Trigonal MgCd4SSe4 from first principles

This crystal was derived from MgZn4SSe4 (R3m; itself made from Zn5SSe4 by substitution) by replacing Zn by Cd.

The geometry is from r2SCAN (VASP, 450 eV cutoff) under symmetry constraints. Single-point runs followed with the hybrid HSE06 (VASP). Values from PBEsol (Quantum ESPRESSO) and the machine-learned potential PET-OMat-S follow a separate relaxation.

Computing times, on virtual CPUs of a shared Intel Xeon server
Method | k-points | One run
r2SCAN (VASP) | 7×7×7 | not given
PBEsol (Quantum ESPRESSO) | 7×7×7 | 4.4 min on 8 CPUs
HSE06 (VASP) | 4×4×4 | not given
PET-OMat-S | n/a | under 1 s on 1 CPU
One run is the wall time to compute the 10-atom cell from scratch, at fixed geometry with those k-points, plus any analysis of its bands, orbitals and charges, which differs between methods.

The formation energy's elemental references include the S8 molecule.

The crystal is trigonal (R3m). Its primitive cell in POSCAR format:
MgCd4SSe4
1.0
-2.1381 0 3.7033
2.1381 0 3.7033
-2.1381 17.4534 -1.2344
Mg S Cd Se
1 1 4 4
Direct
0.3995 0.201 0.8016
0.9504 0.0992 0.1487
0.999 0.0019 0.0029
0.6025 0.795 0.1925
0.2005 0.599 0.3985
0.7984 0.4031 0.6046
0.5517 0.8966 0.3449
0.1498 0.7004 0.5506
0.7477 0.5047 0.757
0.3504 0.2991 0.9487

Mg has 4 Se at 2.57 to 2.59 Å.

Band gap (eV): r2SCAN gives 1.31, HSE06 gives 1.80, PBEsol gives 0.73
Formation energy (eV/atom): r2SCAN gives −0.899, PBEsol gives −0.696, PET-OMat-S gives −0.750
Volume per atom (Å³): r2SCAN gives 27.64, PBEsol gives 27.11, PET-OMat-S gives 28.52
Bulk modulus (GPa): PET-OMat-S gives 46
Harmonic-mean electron mass (m_e): r2SCAN gives 0.132
Harmonic-mean hole mass (m_e): r2SCAN gives 0.35

In r2SCAN the gap is direct; the valence edge is mainly Se p; the conduction edge is mainly Cd s and Se s.

At 0 K, PET-OMat-S finds no imaginary vibration in a supercell of 40 atoms.